Relaxed structures: Cs3AgF4

One point defect at a time was put into Cs3AgF4: Ag vacancy; Cs vacancy (8-fold site); Cs vacancy (6-fold site). The perfect cell has 32 atoms. Its lattice was held, and the atoms relaxed.

Cs3AgF4 (Immm), relaxed in r2SCAN:
{"group": "Immm", "cell": {"a": 4.048, "b": 6.904, "c": 13.885}, "sites": [["Ag", "2c", 0, 0, 0.5], ["Cs", "2a", 0, 0, 0], ["Cs", "4j", 0, 0.5, 0.2152], ["F", "8l", 0, 0.2406, 0.383]]}

Cs3AgF4 (Immm), relaxed in PBEsol:
{"group": "Immm", "cell": {"a": 4.026, "b": 6.848, "c": 13.709}, "sites": [["Ag", "2c", 0, 0, 0.5], ["Cs", "2a", 0, 0, 0], ["Cs", "4j", 0, 0.5, 0.2138], ["F", "8l", 0, 0.2415, 0.3823]]}

Cs3AgF4 (Immm), relaxed in r2SCAN+D3(BJ)-ATM:
{"group": "Immm", "cell": {"a": 4.011, "b": 6.881, "c": 13.847}, "sites": [["Ag", "2c", 0, 0, 0.5], ["Cs", "2a", 0, 0, 0], ["Cs", "4j", 0, 0.5, 0.2156], ["F", "8l", 0, 0.2414, 0.3831]]}

A neutral Ag vacancy in Cs3AgF4 (Immm), 32-atom cell, spin-polarized, relaxed in r2SCAN:
{"group": "Fmmm", "cell": {"a": 8.096, "b": 13.809, "c": 27.771}, "sites": [["Ag", "4b", 0, 0, 0.5], ["Ag", "8f", 0.25, 0.25, 0.25], ["Cs", "8e", 0.25, 0.25, 0], ["Cs", "8i", 0, 0, 0.2502], ["Cs", "16m", 0, 0.2366, 0.3559], ["Cs", "16n", 0.2281, 0, 0.1054], ["F", "16m", 0, 0.1077, 0.4462], ["F", "16m", 0, 0.1398, 0.0666], ["F", "32p", 0.2353, 0.1301, 0.1927]]}

A neutral Ag vacancy in Cs3AgF4 (Immm), 32-atom cell, spin-polarized, relaxed in PBEsol:
{"group": "Fmmm", "cell": {"a": 8.052, "b": 13.696, "c": 27.417}, "sites": [["Ag", "4b", 0, 0, 0.5], ["Ag", "8f", 0.25, 0.25, 0.25], ["Cs", "8e", 0.25, 0.25, 0], ["Cs", "8i", 0, 0, 0.2495], ["Cs", "16m", 0, 0.2371, 0.3559], ["Cs", "16n", 0.2287, 0, 0.1039], ["F", "16m", 0, 0.1104, 0.4445], ["F", "16m", 0, 0.1388, 0.0672], ["F", "32p", 0.2362, 0.1307, 0.1933]]}

A neutral Ag vacancy in Cs3AgF4 (Immm), 32-atom cell, spin-polarized, relaxed in r2SCAN+D3(BJ)-ATM:
{"group": "Fmmm", "cell": {"a": 8.023, "b": 13.763, "c": 27.695}, "sites": [["Ag", "4b", 0, 0, 0.5], ["Ag", "8f", 0.25, 0.25, 0.25], ["Cs", "8e", 0.25, 0.25, 0], ["Cs", "8i", 0, 0, 0.2505], ["Cs", "16m", 0, 0.2366, 0.356], ["Cs", "16n", 0.2286, 0, 0.1057], ["F", "16m", 0, 0.108, 0.4463], ["F", "16m", 0, 0.1397, 0.0662], ["F", "32p", 0.235, 0.1297, 0.1926]]}

A neutral Cs vacancy (8-fold site) in Cs3AgF4 (Immm), 32-atom cell, spin-polarized, relaxed in r2SCAN:
{"group": "Fmmm", "cell": {"a": 8.096, "b": 13.809, "c": 27.771}, "sites": [["Ag", "8e", 0.25, 0.25, 0], ["Ag", "8i", 0, 0, 0.2525], ["Cs", "4b", 0, 0, 0.5], ["Cs", "8f", 0.25, 0.25, 0.25], ["Cs", "16m", 0, 0.2391, 0.1091], ["Cs", "16n", 0.2487, 0, 0.3615], ["F", "16m", 0, 0.1166, 0.193], ["F", "16m", 0, 0.1203, 0.3113], ["F", "32p", 0.2275, 0.1414, 0.4426]]}

A neutral Cs vacancy (8-fold site) in Cs3AgF4 (Immm), 32-atom cell, spin-polarized, relaxed in PBEsol:
{"group": "Fmmm", "cell": {"a": 8.052, "b": 13.696, "c": 27.417}, "sites": [["Ag", "8e", 0.25, 0.25, 0], ["Ag", "8i", 0, 0, 0.2526], ["Cs", "4b", 0, 0, 0.5], ["Cs", "8f", 0.25, 0.25, 0.25], ["Cs", "16m", 0, 0.2386, 0.1084], ["Cs", "16n", 0.2489, 0, 0.3611], ["F", "16m", 0, 0.1168, 0.193], ["F", "16m", 0, 0.1203, 0.3115], ["F", "32p", 0.2272, 0.1408, 0.4419]]}

A neutral Cs vacancy (8-fold site) in Cs3AgF4 (Immm), 32-atom cell, spin-polarized, relaxed in r2SCAN+D3(BJ)-ATM:
{"group": "Fmmm", "cell": {"a": 8.023, "b": 13.763, "c": 27.695}, "sites": [["Ag", "8e", 0.25, 0.25, 0], ["Ag", "8i", 0, 0, 0.2526], ["Cs", "4b", 0, 0, 0.5], ["Cs", "8f", 0.25, 0.25, 0.25], ["Cs", "16m", 0, 0.2392, 0.1094], ["Cs", "16n", 0.2491, 0, 0.3617], ["F", "16m", 0, 0.1169, 0.1931], ["F", "16m", 0, 0.1207, 0.3114], ["F", "32p", 0.2282, 0.1409, 0.4427]]}

A neutral Cs vacancy (6-fold site) in Cs3AgF4 (Immm), 32-atom cell, spin-polarized, relaxed in r2SCAN:
{"group": "Fmm2", "cell": {"a": 8.096, "b": 13.809, "c": 27.771}, "sites": [["Ag", "8c", 0, 0.2466, 0.0017], ["Ag", "8d", 0.249, 0, 0.7518], ["Cs", "4a", 0, 0, 0.1406], ["Cs", "4a", 0, 0, 0.6425], ["Cs", "4a", 0, 0, 0.8584], ["Cs", "8b", 0.25, 0.25, 0.1101], ["Cs", "8b", 0.25, 0.25, 0.3894], ["Cs", "8c", 0, 0.2427, 0.2517], ["Cs", "8d", 0.2441, 0, 0.4957], ["F", "8c", 0, 0.1298, 0.9425], ["F", "8c", 0, 0.1325, 0.0587], ["F", "8c", 0, 0.1328, 0.5609], ["F", "8c", 0, 0.1397, 0.4468], ["F", "16e", 0.2307, 0.122, 0.8031], ["F", "16e", 0.2464, 0.1144, 0.1928]]}

A neutral Cs vacancy (6-fold site) in Cs3AgF4 (Immm), 32-atom cell, spin-polarized, relaxed in PBEsol:
{"group": "Fmm2", "cell": {"a": 8.052, "b": 13.696, "c": 27.417}, "sites": [["Ag", "8c", 0, 0.2465, 0.0018], ["Ag", "8d", 0.2499, 0, 0.2518], ["Cs", "4a", 0, 0, 0.141], ["Cs", "4a", 0, 0, 0.6436], ["Cs", "4a", 0, 0, 0.8572], ["Cs", "8b", 0.25, 0.25, 0.1095], ["Cs", "8b", 0.25, 0.25, 0.3898], ["Cs", "8c", 0, 0.242, 0.2521], ["Cs", "8d", 0.2439, 0, 0.4954], ["F", "8c", 0, 0.1291, 0.9417], ["F", "8c", 0, 0.1321, 0.5616], ["F", "8c", 0, 0.1323, 0.0584], ["F", "8c", 0, 0.1397, 0.447], ["F", "16e", 0.2311, 0.1229, 0.8034], ["F", "16e", 0.2448, 0.1149, 0.1923]]}

A neutral Cs vacancy (6-fold site) in Cs3AgF4 (Immm), 32-atom cell, spin-polarized, relaxed in r2SCAN+D3(BJ)-ATM:
{"group": "Fmm2", "cell": {"a": 8.023, "b": 13.763, "c": 27.695}, "sites": [["Ag", "8c", 0, 0.247, 0.0015], ["Ag", "8d", 0.2481, 0, 0.252], ["Cs", "4a", 0, 0, 0.1402], ["Cs", "4a", 0, 0, 0.6424], ["Cs", "4a", 0, 0, 0.8586], ["Cs", "8b", 0.25, 0.25, 0.1102], ["Cs", "8b", 0.25, 0.25, 0.3891], ["Cs", "8c", 0, 0.2435, 0.2516], ["Cs", "8d", 0.2443, 0, 0.4958], ["F", "8c", 0, 0.1297, 0.9425], ["F", "8c", 0, 0.1322, 0.5608], ["F", "8c", 0, 0.1323, 0.0585], ["F", "8c", 0, 0.139, 0.4465], ["F", "16e", 0.2328, 0.122, 0.8033], ["F", "16e", 0.2461, 0.1147, 0.1929]]}
